Relaxed structures: Hf3W3C5

One point defect at a time was put into Hf3W3C5: C vacancy (site 2 of 3); W-on-Hf antisite (site 2 of 2); W vacancy (site 2 of 2). The perfect cell has 33 atoms. Its lattice was held, and the atoms relaxed.

Hf3W3C5 (Cm), relaxed in r2SCAN:
{"group": "Cm", "cell": {"a": 5.475, "b": 9.467, "c": 5.495, "beta": 109.58}, "sites": [["C", "2a", 0.4919, 0, 0.4863], ["C", "4b", 0.0032, 0.3355, 0.0115], ["C", "4b", 0.4977, 0.3326, 0.4879], ["Hf", "2a", 0.254, 0, 0.7331], ["Hf", "4b", 0.2471, 0.3284, 0.7525], ["W", "2a", 0.2282, 0.5, 0.2615], ["W", "4b", 0.265, 0.1782, 0.2577]]}

A neutral C vacancy (site 2 of 3) in Hf3W3C5 (Cm), 33-atom cell, relaxed in r2SCAN:
32
Lattice="0.8975 -4.7333 5.1771 0.8975 4.7333 5.1771 -7.3152 0 5.1787" pbc="T T T"
Hf 0.044 0.006 3.796
Hf -0.028 -3.115 3.908
Hf -0.02 3.106 3.912
C -1.848 -3.167 5.23
C 0.896 -1.559 5.24
C -4.586 1.556 5.232
C 0.9 1.554 5.234
C -1.855 3.171 5.238
W -3.582 -3.079 6.504
W -0.859 -1.704 6.511
W -3.759 0.051 6.546
W -0.859 1.681 6.5
W -3.6 3.045 6.524
C -0.019 -3.14 7.707
C -2.764 -1.585 7.683
C -5.506 0.005 7.683
C -0.04 -0.004 7.697
C -2.764 1.568 7.696
C -0.008 3.13 7.711
Hf -1.803 0.004 8.978
Hf -1.89 -3.116 9.08
Hf -4.606 -1.616 9.059
Hf -4.606 1.59 9.095
Hf -1.862 3.117 9.062
W -5.415 -3.03 11.69
W -5.658 0.003 11.708
W -0.181 -0.01 11.702
W -5.49 3.051 11.714
C -4.596 -1.589 12.888
C -1.889 0.033 12.868
C -4.573 1.588 12.87
Hf -3.671 0.014 14.138

A neutral C vacancy (site 2 of 3) in Hf3W3C5 (Cm), 33-atom cell, relaxed in PBEsol:
32
Lattice="0.8927 -4.7046 5.1496 0.8927 4.7046 5.1496 -7.2644 0 5.1492" pbc="T T T"
Hf 0.043 0.005 3.794
Hf -0.024 -3.099 3.882
Hf -0.019 3.087 3.88
C -1.836 -3.144 5.202
C 0.893 -1.551 5.215
C -4.551 1.544 5.204
C 0.9 1.55 5.208
C -1.837 3.151 5.211
W -3.567 -3.076 6.472
W -0.87 -1.675 6.47
W -3.717 0.047 6.514
W -0.862 1.658 6.463
W -3.587 3.035 6.483
C -2.744 -1.573 7.643
C -5.466 0.006 7.645
C -0.017 -3.125 7.662
C -0.037 -0.004 7.656
C -2.741 1.561 7.658
C -0.007 3.115 7.667
Hf -1.787 0.004 8.945
Hf -1.871 -3.095 9.023
Hf -4.571 -1.607 9.006
Hf -4.573 1.58 9.032
Hf -1.844 3.102 9.007
W -5.393 -3.029 11.623
W -5.596 0.004 11.643
W -0.159 -0.006 11.638
W -5.457 3.046 11.648
C -4.561 -1.577 12.817
C -1.874 0.029 12.802
C -4.539 1.575 12.801
Hf -3.643 0.013 14.078

A neutral W-on-Hf antisite (site 2 of 2) in Hf3W3C5 (Cm), 33-atom cell, relaxed in r2SCAN:
33
Lattice="0.8975 -4.7333 5.1771 0.8975 4.7333 5.1771 -7.3152 0 5.1787" pbc="T T T"
Hf 0.052 0.011 3.807
Hf -0.033 -3.101 3.897
Hf -0.015 3.112 3.896
C -1.852 -3.177 5.238
C 0.904 -1.55 5.247
C -4.59 1.558 5.236
C -1.843 3.174 5.245
W -3.612 -3.031 6.501
W -0.866 -1.688 6.516
W -3.816 0.028 6.545
W -0.849 1.669 6.509
W -3.626 3.042 6.535
W -1.062 4.715 6.544
C -0.015 -3.149 7.708
C -2.757 -1.578 7.707
C -5.512 0.016 7.723
C -0.043 -0.004 7.706
C -2.757 1.557 7.697
C -0.011 3.158 7.704
Hf -1.816 -0.004 8.992
W -4.65 1.66 8.982
Hf -1.876 -3.103 9.076
Hf -4.605 -1.602 9.084
Hf -1.902 3.079 9.061
C -6.345 1.545 10.392
C -3.708 3.121 10.384
W -5.426 -3.053 11.713
W -5.64 0.02 11.72
W -5.439 3.044 11.673
C -4.584 -1.57 12.875
C -1.885 -0.006 12.871
C -4.578 1.585 12.88
Hf -3.635 -0.009 14.16

A neutral W-on-Hf antisite (site 2 of 2) in Hf3W3C5 (Cm), 33-atom cell, relaxed in PBEsol:
33
Lattice="0.8927 -4.7046 5.1496 0.8927 4.7046 5.1496 -7.2644 0 5.1492" pbc="T T T"
Hf 0.053 0.01 3.802
Hf -0.029 -3.084 3.869
Hf -0.017 3.092 3.869
C -1.834 -3.157 5.211
C 0.899 -1.543 5.22
C -4.554 1.55 5.208
C -1.829 3.152 5.217
W -3.6 -3.032 6.461
W -0.872 -1.665 6.477
W -3.777 0.011 6.502
W -0.859 1.651 6.473
W -3.603 3.033 6.493
W -1.035 4.692 6.506
C -0.013 -3.134 7.666
C -2.737 -1.567 7.66
C -5.469 0.021 7.687
C -0.04 -0.004 7.664
C -2.743 1.546 7.661
C -0.008 3.141 7.664
W -4.608 1.659 8.937
Hf -1.86 -3.086 9.016
Hf -4.57 -1.594 9.026
Hf -1.8 -0.004 8.956
Hf -1.879 3.065 9.006
C -6.302 1.541 10.339
C -3.678 3.104 10.326
W -5.401 -3.042 11.643
W -5.411 3.041 11.612
W -5.578 0.012 11.658
C -4.55 -1.561 12.809
C -1.869 -0.005 12.801
C -4.547 1.574 12.811
Hf -3.608 -0.005 14.097

A neutral W vacancy (site 2 of 2) in Hf3W3C5 (Cm), 33-atom cell, relaxed in r2SCAN:
32
Lattice="0.8975 -4.7333 5.1771 0.8975 4.7333 5.1771 -7.3152 0 5.1787" pbc="T T T"
Hf 0.039 0.033 3.703
Hf 0 3.12 3.83
Hf -0.032 -3.081 3.926
C -1.863 -3.169 5.242
C 0.837 -1.525 5.238
C 0.899 1.57 5.216
C -1.833 3.175 5.224
C -4.584 -1.589 5.251
C -4.526 1.541 5.267
W -3.584 -3.021 6.544
W -0.816 -1.717 6.492
W -0.815 1.73 6.477
W -3.62 3.031 6.518
W -3.866 0.029 6.557
C -0.084 -3.134 7.677
C -2.772 -1.591 7.725
C -5.469 -0.079 7.714
C -0.035 -0.001 7.666
C -2.756 1.579 7.689
C -0.015 3.156 7.693
Hf -4.512 -4.695 9.031
Hf -1.788 -0.012 8.955
Hf -4.664 1.652 8.995
Hf -1.859 -3.104 9.079
Hf -1.892 3.091 9.066
Hf -4.619 -1.652 9.199
W -5.646 -0.062 11.708
W -0.207 0.003 11.726
W -5.39 3.003 11.727
C -4.577 -1.526 12.834
C -1.892 0.006 12.89
C -4.582 1.563 12.919

A neutral W vacancy (site 2 of 2) in Hf3W3C5 (Cm), 33-atom cell, relaxed in PBEsol:
32
Lattice="0.8927 -4.7046 5.1496 0.8927 4.7046 5.1496 -7.2644 0 5.1492" pbc="T T T"
Hf 0.041 0.033 3.703
Hf -0.003 3.097 3.808
Hf -0.028 -3.064 3.902
C -1.846 -3.15 5.216
C -4.551 -1.58 5.219
C 0.846 -1.523 5.222
C -4.509 1.539 5.244
C 0.894 1.561 5.189
C -1.818 3.154 5.197
W -0.825 1.707 6.445
W -3.572 -3.02 6.502
W -0.829 -1.685 6.455
W -3.812 0.018 6.515
W -3.6 3.019 6.478
C -0.074 -3.118 7.633
C -0.032 0.002 7.633
C -2.731 1.569 7.648
C -2.75 -1.581 7.683
C -5.439 -0.069 7.659
C -0.012 3.138 7.655
Hf -1.774 -0.01 8.923
Hf -4.621 1.635 8.946
Hf -4.483 -4.671 8.991
Hf -1.849 -3.085 9.024
Hf -1.871 3.076 9.015
Hf -4.579 -1.637 9.122
W -5.596 -0.049 11.642
W -0.19 0.007 11.667
W -5.364 2.995 11.659
C -4.544 -1.527 12.757
C -1.877 0.003 12.824
C -4.549 1.551 12.848
